Relaxed structures: Nb5Se4

A uniaxial stress strained Nb5Se4 along [100]. Positive strain is tensile. The atoms and the rest of the lattice relaxed, so that the only stress is the imposed one.

Nb5Se4 (I4/m), -1.5% uniaxial strain along [100], relaxed in r2SCAN:
{"group": "C2/m", "cell": {"a": 13.98, "b": 3.456, "c": 9.796, "beta": 134.09}, "sites": [["Nb", "2a", 0, 0, 0], ["Nb", "4i", 0.125, 0.5, 0.3213], ["Nb", "4i", 0.1942, 0.5, 0.0666], ["Se", "4i", 0.0586, 0, 0.7752], ["Se", "4i", 0.221, 0.5, 0.6625]]}

Nb5Se4 (I4/m), -1.5% uniaxial strain along [100], relaxed in PBEsol:
{"group": "C2/m", "cell": {"a": 13.855, "b": 3.409, "c": 9.714, "beta": 134.09}, "sites": [["Nb", "2a", 0, 0, 0], ["Nb", "4i", 0.1249, 0.5, 0.3222], ["Nb", "4i", 0.1949, 0.5, 0.0675], ["Se", "4i", 0.0579, 0, 0.7736], ["Se", "4i", 0.2201, 0.5, 0.6626]]}

Nb5Se4 (I4/m), -0.75% uniaxial strain along [100], relaxed in r2SCAN:
{"group": "C2/m", "cell": {"a": 14.02, "b": 3.452, "c": 9.87, "beta": 134.54}, "sites": [["Nb", "2a", 0, 0, 0], ["Nb", "4i", 0.1255, 0.5, 0.3214], ["Nb", "4i", 0.1948, 0.5, 0.0681], ["Se", "4i", 0.0588, 0, 0.7767], ["Se", "4i", 0.2201, 0.5, 0.6613]]}

Nb5Se4 (I4/m), -0.75% uniaxial strain along [100], relaxed in PBEsol:
{"group": "C2/m", "cell": {"a": 13.899, "b": 3.405, "c": 9.787, "beta": 134.54}, "sites": [["Nb", "2a", 0, 0, 0], ["Nb", "4i", 0.1254, 0.5, 0.3221], ["Nb", "4i", 0.1956, 0.5, 0.0689], ["Se", "4i", 0.058, 0, 0.7751], ["Se", "4i", 0.2192, 0.5, 0.6613]]}

Nb5Se4 (I4/m), +0.75% uniaxial strain along [100], relaxed in r2SCAN:
{"group": "C2/m", "cell": {"a": 14.056, "b": 3.445, "c": 9.895, "beta": 134.53}, "sites": [["Nb", "2a", 0, 0, 0], ["Nb", "4i", 0.1253, 0.5, 0.3214], ["Nb", "4i", 0.195, 0.5, 0.0684], ["Se", "4i", 0.0591, 0, 0.7774], ["Se", "4i", 0.2204, 0.5, 0.6613]]}

Nb5Se4 (I4/m), +0.75% uniaxial strain along [100], relaxed in PBEsol:
{"group": "C2/m", "cell": {"a": 13.937, "b": 3.396, "c": 9.817, "beta": 134.53}, "sites": [["Nb", "2a", 0, 0, 0], ["Nb", "4i", 0.1253, 0.5, 0.3223], ["Nb", "4i", 0.1958, 0.5, 0.0695], ["Se", "4i", 0.0586, 0, 0.7761], ["Se", "4i", 0.2195, 0.5, 0.6612]]}

Nb5Se4 (I4/m), +1.5% uniaxial strain along [100], relaxed in r2SCAN:
{"group": "C2/m", "cell": {"a": 14.052, "b": 3.442, "c": 9.848, "beta": 134.08}, "sites": [["Nb", "2a", 0, 0, 0], ["Nb", "4i", 0.1247, 0.5, 0.3213], ["Nb", "4i", 0.1946, 0.5, 0.0675], ["Se", "4i", 0.0593, 0, 0.7768], ["Se", "4i", 0.2215, 0.5, 0.6622]]}

Nb5Se4 (I4/m), +1.5% uniaxial strain along [100], relaxed in PBEsol:
{"group": "C2/m", "cell": {"a": 13.933, "b": 3.394, "c": 9.772, "beta": 134.08}, "sites": [["Nb", "2a", 0, 0, 0], ["Nb", "4i", 0.1246, 0.5, 0.3222], ["Nb", "4i", 0.1953, 0.5, 0.0685], ["Se", "4i", 0.0588, 0, 0.7756], ["Se", "4i", 0.2206, 0.5, 0.6622]]}

Nb5Se4 (I4/m), +1.5% uniaxial strain along [100], other dimensions held, relaxed in r2SCAN:
{"group": "C2/m", "cell": {"a": 14.17, "b": 3.449, "c": 9.945, "beta": 134.57}, "sites": [["Nb", "2a", 0, 0, 0], ["Nb", "4i", 0.1246, 0.5, 0.9285], ["Nb", "4i", 0.195, 0.5, 0.3212], ["Se", "4i", 0.0601, 0, 0.3411], ["Se", "4i", 0.2219, 0.5, 0.7821]]}

Nb5Se4 (I4/m), +1.5% uniaxial strain along [100], other dimensions held, relaxed in PBEsol:
{"group": "C2/m", "cell": {"a": 14.051, "b": 3.401, "c": 9.861, "beta": 134.57}, "sites": [["Nb", "2a", 0, 0, 0], ["Nb", "4i", 0.1244, 0.5, 0.9274], ["Nb", "4i", 0.1959, 0.5, 0.3219], ["Se", "4i", 0.0594, 0, 0.3413], ["Se", "4i", 0.2211, 0.5, 0.7806]]}
